Relaxed structures: GeS

The crystal structure of GeS was changed from rocksalt to zinc blende or Pnma. The composition was held, and the atoms and the lattice relaxed within each structure's symmetry.

GeS (Fm-3m), unstable to distortion according to a learned potential, relaxed in r2SCAN+rVV10 (VASP):
{"group": "Fm-3m", "cell": {"a": 5.366}, "sites": [["Ge", "4a", 0, 0, 0], ["S", "4b", 0, 0, 0.5]]}

GeS (F-43m), unstable to distortion according to a learned potential, relaxed in r2SCAN+rVV10 (VASP):
{"group": "F-43m", "cell": {"a": 6.016}, "sites": [["Ge", "4a", 0, 0, 0], ["S", "4d", 0.25, 0.25, 0.75]]}

GeS (F-43m), unstable to distortion according to a learned potential, relaxed in LDA (GPAW):
{"group": "F-43m", "cell": {"a": 5.92}, "sites": [["Ge", "4a", 0, 0, 0], ["S", "4d", 0.25, 0.25, 0.75]]}
